Relaxed structures: TiSi2

The amount of K in TiSi2 was varied, by putting it in place of one Ti atom in cells of 48, 24 and 12 atoms. In each cell the atoms and the lattice relaxed.

TiSi2 (Fddd), relaxed in HISS (our DFT code):
{"group": "Fddd", "origin": 2, "cell": {"a": 4.749, "b": 8.193, "c": 8.427}, "sites": [["Si", "16f", 0.125, 0.2894, 0.125], ["Ti", "8b", 0.125, 0.125, 0.625]]}

TiSi2 (Fddd), relaxed in WC (SIESTA):
{"group": "Fddd", "origin": 2, "cell": {"a": 4.775, "b": 8.195, "c": 8.537}, "sites": [["Si", "16f", 0.125, 0.2885, 0.125], ["Ti", "8b", 0.125, 0.125, 0.625]]}

K substituting for Ti in TiSi2 (Fddd), 6.25% K, relaxed in r2SCAN (our DFT code):
{"group": "F222", "cell": {"a": 9.612, "b": 16.671, "c": 17.31}, "sites": [["K", "4b", 0, 0, 0.5], ["Si", "8f", 0, 0.1698, 0], ["Si", "8f", 0, 0.1799, 0.5], ["Si", "8i", 0.25, 0.1673, 0.75], ["Si", "8i", 0.25, 0.1691, 0.25], ["Si", "16k", 0.0014, 0.0811, 0.246], ["Si", "16k", 0.1236, 0.2054, 0.1247], ["Si", "16k", 0.1243, 0.0501, 0.636], ["Si", "16k", 0.1257, 0.0408, 0.125], ["Si", "16k", 0.1266, 0.2051, 0.6243], ["Si", "16k", 0.2334, 0.0901, 0.0052], ["Ti", "4a", 0, 0, 0], ["Ti", "8h", 0.25, 0.25, 0.0004], ["Ti", "8i", 0.25, 0.0017, 0.25], ["Ti", "8j", 0.001, 0.25, 0.75], ["Ti", "16k", 0.1249, 0.1275, 0.3722], ["Ti", "16k", 0.1284, 0.1241, 0.8761]]}

K substituting for Ti in TiSi2 (Fddd), 6.25% K, relaxed in PBEsol (our DFT code):
{"group": "F222", "cell": {"a": 9.573, "b": 16.528, "c": 17.228}, "sites": [["K", "4c", 0.25, 0.25, 0.25], ["Si", "8f", 0, 0.0816, 0], ["Si", "8f", 0, 0.0831, 0.5], ["Si", "8i", 0.25, 0.0717, 0.25], ["Si", "8i", 0.25, 0.0812, 0.75], ["Si", "16k", 0.0135, 0.1617, 0.7536], ["Si", "16k", 0.1237, 0.044, 0.3745], ["Si", "16k", 0.1244, 0.2092, 0.8749], ["Si", "16k", 0.1248, 0.202, 0.3842], ["Si", "16k", 0.126, 0.0439, 0.8747], ["Si", "16k", 0.249, 0.1685, 0.9967], ["Ti", "4d", 0.25, 0.25, 0.75], ["Ti", "8e", 0.2491, 0, 0.5], ["Ti", "8f", 0, 0.2483, 0], ["Ti", "8g", 0, 0, 0.2498], ["Ti", "16k", 0.1223, 0.1256, 0.6258], ["Ti", "16k", 0.1248, 0.123, 0.1225]]}

K substituting for Ti in TiSi2 (Fddd), 6.25% K, relaxed in HSE06 (our DFT code):
{"group": "F222", "cell": {"a": 9.587, "b": 16.639, "c": 17.212}, "sites": [["K", "4b", 0, 0, 0.5], ["Si", "8f", 0, 0.1696, 0], ["Si", "8f", 0, 0.1783, 0.5], ["Si", "8i", 0.25, 0.167, 0.75], ["Si", "8i", 0.25, 0.1683, 0.25], ["Si", "16k", 0.0014, 0.0816, 0.2459], ["Si", "16k", 0.1234, 0.0488, 0.6355], ["Si", "16k", 0.1238, 0.206, 0.1247], ["Si", "16k", 0.1259, 0.0404, 0.1248], ["Si", "16k", 0.1265, 0.206, 0.6244], ["Si", "16k", 0.2359, 0.0893, 0.0045], ["Ti", "4a", 0, 0, 0], ["Ti", "8h", 0.25, 0.25, 0.0003], ["Ti", "8i", 0.25, 0.0016, 0.25], ["Ti", "8j", 0.001, 0.25, 0.75], ["Ti", "16k", 0.125, 0.1275, 0.3721], ["Ti", "16k", 0.1288, 0.1239, 0.8763]]}

K substituting for Ti in TiSi2 (Fddd), 6.25% K, relaxed in HISS (our DFT code):
{"group": "F222", "cell": {"a": 9.532, "b": 16.579, "c": 17.12}, "sites": [["K", "4b", 0, 0, 0.5], ["Si", "8f", 0, 0.1697, 0], ["Si", "8f", 0, 0.1783, 0.5], ["Si", "8i", 0.25, 0.1669, 0.75], ["Si", "8i", 0.25, 0.1683, 0.25], ["Si", "16k", 0.0014, 0.0818, 0.2457], ["Si", "16k", 0.1228, 0.0488, 0.6357], ["Si", "16k", 0.1238, 0.2059, 0.1246], ["Si", "16k", 0.1258, 0.0404, 0.1248], ["Si", "16k", 0.1266, 0.2061, 0.6244], ["Si", "16k", 0.2359, 0.0897, 0.0048], ["Ti", "4a", 0, 0, 0], ["Ti", "8h", 0.25, 0.25, 0.0003], ["Ti", "8i", 0.25, 0.0015, 0.25], ["Ti", "8j", 0.001, 0.25, 0.75], ["Ti", "16k", 0.1251, 0.1276, 0.372], ["Ti", "16k", 0.1289, 0.1238, 0.8764]]}

K substituting for Ti in TiSi2 (Fddd), 12.5% K, relaxed in r2SCAN (our DFT code):
{"group": "I222", "cell": {"a": 8.507, "b": 8.833, "c": 9.609}, "sites": [["K", "2c", 0, 0, 0.5], ["Si", "4e", 0.1504, 0.5, 0.5], ["Si", "4f", 0.1433, 0.5, 0], ["Si", "8k", 0.0868, 0.2532, 0.1254], ["Si", "8k", 0.1051, 0.2693, 0.6281], ["Si", "8k", 0.1883, 0.0123, 0.2291], ["Ti", "2a", 0, 0, 0], ["Ti", "4j", 0, 0.5, 0.2489], ["Ti", "8k", 0.245, 0.2463, 0.8718]]}

K substituting for Ti in TiSi2 (Fddd), 12.5% K, relaxed in PBEsol (our DFT code):
{"group": "I222", "cell": {"a": 8.356, "b": 8.763, "c": 9.607}, "sites": [["K", "2c", 0, 0, 0.5], ["Si", "4e", 0.1557, 0.5, 0.5], ["Si", "4f", 0.1464, 0.5, 0], ["Si", "8k", 0.0861, 0.2524, 0.1253], ["Si", "8k", 0.0967, 0.2666, 0.6283], ["Si", "8k", 0.1816, 0.0084, 0.2336], ["Ti", "2a", 0, 0, 0], ["Ti", "4j", 0, 0.5, 0.248], ["Ti", "8k", 0.247, 0.2465, 0.8715]]}

K substituting for Ti in TiSi2 (Fddd), 12.5% K, relaxed in HSE06 (our DFT code):
{"group": "I222", "cell": {"a": 8.447, "b": 8.778, "c": 9.592}, "sites": [["K", "2c", 0, 0, 0.5], ["Si", "4e", 0.1528, 0.5, 0.5], ["Si", "4f", 0.1451, 0.5, 0], ["Si", "8k", 0.0873, 0.253, 0.125], ["Si", "8k", 0.0989, 0.2683, 0.6272], ["Si", "8k", 0.1862, 0.0107, 0.2327], ["Ti", "2a", 0, 0, 0], ["Ti", "4j", 0, 0.5, 0.2486], ["Ti", "8k", 0.2448, 0.2459, 0.8705]]}

K substituting for Ti in TiSi2 (Fddd), 12.5% K, relaxed in HISS (our DFT code):
{"group": "I222", "cell": {"a": 8.44, "b": 8.738, "c": 9.516}, "sites": [["K", "2c", 0, 0, 0.5], ["Si", "4e", 0.1518, 0.5, 0.5], ["Si", "4f", 0.1449, 0.5, 0], ["Si", "8k", 0.0879, 0.2533, 0.1251], ["Si", "8k", 0.1001, 0.2686, 0.6266], ["Si", "8k", 0.1886, 0.0116, 0.2328], ["Ti", "2a", 0, 0, 0], ["Ti", "4j", 0, 0.5, 0.2489], ["Ti", "8k", 0.2439, 0.2454, 0.8704]]}

K substituting for Ti in TiSi2 (Fddd), 25% K, relaxed in r2SCAN (our DFT code):
12
Lattice="-4.7899 -0.1225 0 -0.1152 -4.7975 -4.4417 -0.1152 -4.7975 4.4417" pbc="T T T"
Si -1.409 -6.014 -2.379
Si -3.482 -4.668 -2.101
K -1.242 -2.439 -1.804
Si -4.974 -7.952 -0.215
Si -2.531 -6.643 -0.215
Ti -2.548 -9.254 -0.04
Ti -0.167 -5.219 -0.04
Si -2.623 -4.251 0.234
Si -4.652 -0.749 0.234
Ti -3.637 -2.5 1.988
Si -1.192 -3.661 2.063
Si -3.908 -5.129 2.34

K substituting for Ti in TiSi2 (Fddd), 25% K, relaxed in PBEsol (our DFT code):
12
Lattice="-4.736 -0.0916 0 -0.0864 -4.6632 -4.4628 -0.0864 -4.6632 4.4628" pbc="T T T"
Si -1.339 -5.782 -2.321
Si -3.507 -4.485 -2.151
K -1.215 -2.364 -1.931
Si -4.846 -7.747 -0.197
Si -2.492 -6.398 -0.197
Ti -2.475 -9.066 -0.019
Ti -0.127 -4.987 -0.019
Si -2.557 -3.958 0.202
Si -4.608 -0.861 0.202
Ti -3.583 -2.41 2.041
Si -1.177 -3.609 2.142
Si -3.745 -4.997 2.312

K substituting for Ti in TiSi2 (Fddd), 25% K, relaxed in HSE06 (our DFT code):
12
Lattice="-4.7727 -0.1068 0 -0.1007 -4.733 -4.4444 -0.1007 -4.733 4.4444" pbc="T T T"
Si -1.386 -5.916 -2.352
Si -3.479 -4.568 -2.124
K -1.231 -2.403 -1.852
Si -4.932 -7.829 -0.191
Si -2.504 -6.549 -0.191
Ti -2.524 -9.158 -0.043
Ti -0.139 -5.113 -0.043
Si -2.589 -4.132 0.218
Si -4.646 -0.78 0.218
Ti -3.617 -2.456 2.012
Si -1.177 -3.622 2.092
Si -3.856 -5.077 2.321

K substituting for Ti in TiSi2 (Fddd), 25% K, relaxed in HISS (our DFT code):
12
Lattice="-4.7602 -0.1128 0 -0.1064 -4.7329 -4.4154 -0.1064 -4.7329 4.4154" pbc="T T T"
Si -1.393 -5.933 -2.356
Si -3.443 -4.577 -2.103
K -1.231 -2.404 -1.814
Si -0.177 -7.706 -0.188
Si -2.497 -6.568 -0.188
Ti -2.528 -9.142 -0.053
Ti -0.146 -5.132 -0.053
Si -2.59 -4.174 0.225
Si -4.632 -0.746 0.225
Ti -3.611 -2.46 1.998
Si -1.175 -3.608 2.059
Si -3.885 -5.077 2.313

K substituting for Ti in TiSi2 (Fddd), 25% K, relaxed in WC (SIESTA):
12
Lattice="-4.7632 -0.0936 0 -0.0891 -4.6622 -4.4884 -0.0891 -4.6622 4.4884" pbc="T T T"
Si -1.352 -5.78 -2.328
Si -3.524 -4.471 -2.166
K -1.223 -2.364 -1.956
Si -4.881 -7.747 -0.193
Si -2.506 -6.398 -0.193
Ti -2.497 -9.073 -0.026
Ti -0.127 -4.979 -0.026
Si -2.568 -3.944 0.205
Si -4.641 -0.877 0.205
Ti -3.604 -2.411 2.063
Si -1.183 -3.61 2.16
Si -3.774 -5.012 2.322
